Relaxed structures: Mn4Sb3As

In Mn4Sb3As, every Sb atom was replaced by P or Bi. Each began in the structure of Mn4Sb3As, and the atoms and the lattice relaxed within its symmetry.

Mn4Sb3As (P-6m2), spin-polarized, relaxed in PBE (GPAW):
{"group": "P-6m2", "cell": {"a": 3.983, "c": 11.183}, "sites": [["As", "1e", "2/3", "1/3", 0], ["Mn", "2g", 0, 0, 0.1165], ["Mn", "2g", 0, 0, 0.3734], ["Sb", "1f", "2/3", "1/3", 0.5], ["Sb", "2h", "1/3", "2/3", 0.2459]]}

Mn4Bi3As (P-6m2), held on the lattice of Mn4Sb3As, spin-polarized, relaxed in PBE (GPAW):
{"group": "P-6m2", "cell": {"a": 3.983, "c": 11.181}, "sites": [["As", "1e", "2/3", "1/3", 0], ["Bi", "1f", "2/3", "1/3", 0.5], ["Bi", "2h", "1/3", "2/3", 0.2411], ["Mn", "2g", 0, 0, 0.1111], ["Mn", "2g", 0, 0, 0.3713]]}
